Relaxed structures: Hf2NiP

In Hf2NiP, a fraction x of the P atoms was replaced by As. Every composition used one cell of 16 atoms with 4 of these sites, and the atoms and the lattice relaxed.

Hf2NiP (P21/m), relaxed in r2SCAN:
{"group": "P2_1/m", "cell": {"a": 5.157, "b": 3.572, "c": 7.407, "beta": 109.41}, "sites": [["Hf", "2e", 0.2145, 0.75, 0.425], ["Hf", "2e", 0.2785, 0.25, 0.0711], ["Ni", "2e", 0.1449, 0.75, 0.7917], ["P", "2e", 0.3594, 0.25, 0.7101]]}

Hf2NiP (P21/m), relaxed in HSE06:
{"group": "P2_1/m", "cell": {"a": 5.16, "b": 3.575, "c": 7.415, "beta": 109.44}, "sites": [["Hf", "2e", 0.2157, 0.75, 0.4254], ["Hf", "2e", 0.2799, 0.25, 0.0721], ["Ni", "2e", 0.1465, 0.75, 0.7934], ["P", "2e", 0.3571, 0.25, 0.7095]]}

Hf8Ni4AsP3 (Cm), relaxed in PBEsol:
{"group": "Cm", "cell": {"a": 10.314, "b": 7.164, "c": 7.425, "beta": 110.91}, "sites": [["As", "2a", 0.4523, 0, 0.2913], ["Hf", "2a", 0.2277, 0.5, 0.9272], ["Hf", "2a", 0.2278, 0, 0.4248], ["Hf", "2a", 0.2287, 0, 0.928], ["Hf", "2a", 0.2338, 0.5, 0.4277], ["Hf", "4b", 0.0215, 0.2447, 0.5799], ["Hf", "4b", 0.0223, 0.2448, 0.0676], ["Ni", "2a", 0.4456, 0.5, 0.7902], ["Ni", "2a", 0.4478, 0, 0.7913], ["Ni", "4b", 0.299, 0.2556, 0.2071], ["P", "2a", 0.45, 0.5, 0.2895], ["P", "4b", 0.3004, 0.2488, 0.7104]]}

Hf8Ni4AsP3 (Cm), relaxed in HSE06:
{"group": "Cm", "cell": {"a": 10.366, "b": 7.192, "c": 7.525, "beta": 111.03}, "sites": [["As", "2a", 0.4509, 0, 0.292], ["Hf", "2a", 0.2283, 0, 0.4263], ["Hf", "2a", 0.2286, 0.5, 0.9267], ["Hf", "2a", 0.2295, 0, 0.9267], ["Hf", "2a", 0.234, 0.5, 0.4283], ["Hf", "4b", 0.0209, 0.2443, 0.5788], ["Hf", "4b", 0.022, 0.2456, 0.0688], ["Ni", "2a", 0.4468, 0.5, 0.7929], ["Ni", "2a", 0.4486, 0, 0.7938], ["Ni", "4b", 0.298, 0.2553, 0.2045], ["P", "2a", 0.4492, 0.5, 0.2903], ["P", "4b", 0.3011, 0.249, 0.7095]]}

Hf4Ni2AsP (P-1), relaxed in PBEsol:
{"group": "P-1", "cell": {"a": 6.307, "b": 6.315, "c": 7.45, "alpha": 72.99, "beta": 72.98, "gamma": 69.67}, "sites": [["As", "2i", 0.2011, 0.954, 0.7085], ["Hf", "2i", 0.0166, 0.2778, 0.9316], ["Hf", "2i", 0.0173, 0.2789, 0.4202], ["Hf", "2i", 0.4719, 0.2324, 0.0692], ["Hf", "2i", 0.4775, 0.239, 0.5766], ["Ni", "2i", 0.2072, 0.9454, 0.2065], ["Ni", "2i", 0.3064, 0.5461, 0.7921], ["P", "2i", 0.2987, 0.5511, 0.2893]]}

Hf4Ni2AsP (P-1), relaxed in HSE06:
{"group": "P-1", "cell": {"a": 6.335, "b": 6.343, "c": 7.554, "alpha": 72.87, "beta": 72.87, "gamma": 69.61}, "sites": [["As", "2i", 0.2, 0.9522, 0.7077], ["Hf", "2i", 0.0162, 0.2788, 0.4221], ["Hf", "2i", 0.0169, 0.2764, 0.93], ["Hf", "2i", 0.4733, 0.2321, 0.07], ["Hf", "2i", 0.4772, 0.2399, 0.5759], ["Ni", "2i", 0.2078, 0.9466, 0.204], ["Ni", "2i", 0.3048, 0.545, 0.7948], ["P", "2i", 0.2997, 0.5516, 0.2901]]}

Hf8Ni4As3P (Cm), relaxed in PBEsol:
{"group": "Cm", "cell": {"a": 10.411, "b": 7.243, "c": 7.489, "beta": 110.94}, "sites": [["As", "2a", 0.0471, 0.5, 0.7083], ["As", "4b", 0.203, 0.2515, 0.2909], ["Hf", "2a", 0.2671, 0, 0.5813], ["Hf", "2a", 0.2732, 0.5, 0.0642], ["Hf", "2a", 0.2735, 0, 0.0652], ["Hf", "2a", 0.2739, 0.5, 0.5846], ["Hf", "4b", 0.4774, 0.2556, 0.9297], ["Hf", "4b", 0.4821, 0.2564, 0.424], ["Ni", "2a", 0.0443, 0.5, 0.2042], ["Ni", "2a", 0.0474, 0, 0.2061], ["Ni", "4b", 0.1994, 0.2447, 0.793], ["P", "2a", 0.0498, 0, 0.7109]]}

Hf8Ni4As3P (Cm), relaxed in HSE06:
{"group": "Cm", "cell": {"a": 10.459, "b": 7.268, "c": 7.595, "beta": 111.05}, "sites": [["As", "2a", 0.0487, 0.5, 0.7075], ["As", "4b", 0.2014, 0.2511, 0.2915], ["Hf", "2a", 0.267, 0, 0.5805], ["Hf", "2a", 0.2729, 0.5, 0.0662], ["Hf", "2a", 0.2732, 0, 0.0662], ["Hf", "2a", 0.2734, 0.5, 0.5825], ["Hf", "4b", 0.4782, 0.2546, 0.9286], ["Hf", "4b", 0.4822, 0.2572, 0.4254], ["Ni", "2a", 0.0435, 0.5, 0.2017], ["Ni", "2a", 0.0461, 0, 0.2032], ["Ni", "4b", 0.2007, 0.2449, 0.7956], ["P", "2a", 0.0505, 0, 0.71]]}

Hf2NiAs (P21/m), relaxed in r2SCAN:
{"group": "P2_1/m", "cell": {"a": 5.256, "b": 3.647, "c": 7.536, "beta": 109.25}, "sites": [["As", "2e", 0.3665, 0.25, 0.7087], ["Hf", "2e", 0.2039, 0.75, 0.42], ["Hf", "2e", 0.2699, 0.25, 0.0659], ["Ni", "2e", 0.1359, 0.75, 0.7957]]}

Hf2NiAs (P21/m), relaxed in PBEsol:
{"group": "P2_1/m", "cell": {"a": 5.231, "b": 3.639, "c": 7.467, "beta": 109.79}, "sites": [["As", "2e", 0.3657, 0.25, 0.7091], ["Hf", "2e", 0.2059, 0.75, 0.4192], ["Hf", "2e", 0.2692, 0.25, 0.0665], ["Ni", "2e", 0.1382, 0.75, 0.7953]]}

Hf2NiAs (P21/m), relaxed in HSE06:
{"group": "P2_1/m", "cell": {"a": 5.252, "b": 3.65, "c": 7.551, "beta": 109.34}, "sites": [["As", "2e", 0.362, 0.25, 0.7084], ["Hf", "2e", 0.2075, 0.75, 0.4208], ["Hf", "2e", 0.2718, 0.25, 0.0677], ["Ni", "2e", 0.1383, 0.75, 0.7981]]}
